Crystal record: Y3Pd2Ga (P4/mmm)

Y3Pd2Ga was modelled from Y3Pd2Zn (P4/mmm) by replacing Zn by Ga.

The geometry is from r2SCAN (500 eV cutoff) under symmetry constraints. Values from the hybrid HSE06 and PBEsol follow a separate relaxation.

Computing times, on virtual CPUs of a shared Intel Xeon server
Method | k-points | One run
r2SCAN | 12×12×4 | 98 s on 1 CPU
PBEsol | 12×12×4 | 39 s on 1 CPU
r2SCAN+SOC | 12×12×4 | 2.4 min on 2 CPUs
HSE06 | 10×10×3 | 67 s on 6 CPUs
PBEsol+DMFT (w2dynamics) | 10×10×4 | not given
One run is the wall time to compute the 6-atom cell from scratch, at fixed geometry with those k-points, plus any analysis of its bands, orbitals and charges, which differs between methods. DMFT's k-points and times are for primitive cells, which can have fewer atoms, and one run covers its bands and all the iterations of its loop.

The plasma energy is the unscreened one, from the bands' slopes on the Fermi surface, which was sampled on a fine grid of its own, and not on the k-mesh. It is not the plasmon's energy, which is shifted by transitions between bands. Among metals that have been measured, Drude fits to optical data mostly come within 10% of such values for simple and noble metals. They are up to about 40% lower for transition metals and their compounds, and lower still for strongly correlated ones. The mean over directions is a root mean square. The resistivity is only the part that phonons cause in a perfect, ordered crystal, by the Boltzmann equation with harmonic phonons and no thermal expansion. In tests, half of 74 compounds measured 1.1 to 2 times r2SCAN's value, or 1.2 to 2.1 times PBEsol's, in part from their defects. A quarter measured more, carbides often several times as much, and a few about a third less than was computed. The mean over directions is the inverse of the mean conductivity, and is near a polycrystal's value. HSE06 tends to make a metal's bands too wide and its moments too large, so a GGA is often nearer to measurement.

Tetragonal, P4/mmm (No. 123), with a = 3.505 Å, c = 10.705 Å
Ga 1d (1/2, 1/2, 1/2)
Y 1a (0, 0, 0), 2g (0, 0, 0.3261)
Pd 2h (1/2, 1/2, 0.1662)

At 0 K, r2SCAN finds no imaginary vibration in a supercell of 192 atoms.

Property | r2SCAN | HSE06 | PBEsol
Formation energy (eV/atom) | −0.836 | −0.916 | −0.790
Volume per atom (Å³) | 21.92 | 22.09 | 21.22
Resistivity from phonons at 300 K (mean over directions), in μΩ cm | 23.0 | n/a | 29.1
Drude plasma energy (mean over directions), in eV | 4.77 | n/a | 4.45

It has no band gap in r2SCAN. It has none in HSE06 either. Dynamical mean-field theory (PBEsol+DMFT in w2dynamics; U = 5.1 eV and J = 0.7 eV on Pd d) describes the paramagnet at 600 K. Such results depend on U and J. The paramagnet is a Fermi liquid. It has a mass enhancement of 1.0 and no large unscreened d moment.